Relaxed structures: BaSrNi6

Hydrostatic pressure was applied to BaSrNi6. The atoms and the lattice relaxed at each pressure.

BaSrNi6 (R-3m), relaxed in r2SCAN (VASP):
{"group": "R-3m", "cell": {"a": 4.059, "c": 31.235}, "sites": [["Ba", "3b", 0, 0, 0.5], ["Ni", "6c", 0, 0, 0.0899], ["Ni", "6c", 0, 0, 0.2529], ["Ni", "6c", 0, 0, 0.4072], ["Sr", "3a", 0, 0, 0]]}

BaSrNi6 (R-3m), relaxed in PBEsol (VASP):
{"group": "R-3m", "cell": {"a": 4.039, "c": 30.757}, "sites": [["Ba", "3b", 0, 0, 0.5], ["Ni", "6c", 0, 0, 0.0907], ["Ni", "6c", 0, 0, 0.2527], ["Ni", "6c", 0, 0, 0.407], ["Sr", "3a", 0, 0, 0]]}

BaSrNi6 (R-3m), at 2 GPa, relaxed in r2SCAN (VASP):
{"group": "R-3m", "cell": {"a": 4.035, "c": 30.846}, "sites": [["Ba", "3b", 0, 0, 0.5], ["Ni", "6c", 0, 0, 0.0904], ["Ni", "6c", 0, 0, 0.253], ["Ni", "6c", 0, 0, 0.4068], ["Sr", "3a", 0, 0, 0]]}

BaSrNi6 (R-3m), at 2 GPa, relaxed in PBEsol (VASP):
{"group": "R-3m", "cell": {"a": 4.015, "c": 30.365}, "sites": [["Ba", "3b", 0, 0, 0.5], ["Ni", "6c", 0, 0, 0.0913], ["Ni", "6c", 0, 0, 0.2529], ["Ni", "6c", 0, 0, 0.4066], ["Sr", "3a", 0, 0, 0]]}

BaSrNi6 (R-3m), at 4 GPa, relaxed in r2SCAN (VASP):
{"group": "R-3m", "cell": {"a": 4.012, "c": 30.488}, "sites": [["Ba", "3b", 0, 0, 0.5], ["Ni", "6c", 0, 0, 0.0909], ["Ni", "6c", 0, 0, 0.2531], ["Ni", "6c", 0, 0, 0.4065], ["Sr", "3a", 0, 0, 0]]}

BaSrNi6 (R-3m), at 4 GPa, relaxed in PBEsol (VASP):
{"group": "R-3m", "cell": {"a": 3.993, "c": 30.005}, "sites": [["Ba", "3b", 0, 0, 0.5], ["Ni", "6c", 0, 0, 0.0919], ["Ni", "6c", 0, 0, 0.253], ["Ni", "6c", 0, 0, 0.4062], ["Sr", "3a", 0, 0, 0]]}

BaSrNi6 (R-3m), at 6 GPa, relaxed in r2SCAN (VASP):
{"group": "R-3m", "cell": {"a": 3.991, "c": 30.158}, "sites": [["Ba", "3b", 0, 0, 0.5], ["Ni", "6c", 0, 0, 0.0914], ["Ni", "6c", 0, 0, 0.2533], ["Ni", "6c", 0, 0, 0.4062], ["Sr", "3a", 0, 0, 0]]}

BaSrNi6 (R-3m), at 6 GPa, relaxed in PBEsol (VASP):
{"group": "R-3m", "cell": {"a": 3.972, "c": 29.674}, "sites": [["Ba", "3b", 0, 0, 0.5], ["Ni", "6c", 0, 0, 0.0925], ["Ni", "6c", 0, 0, 0.2532], ["Ni", "6c", 0, 0, 0.4058], ["Sr", "3a", 0, 0, 0]]}
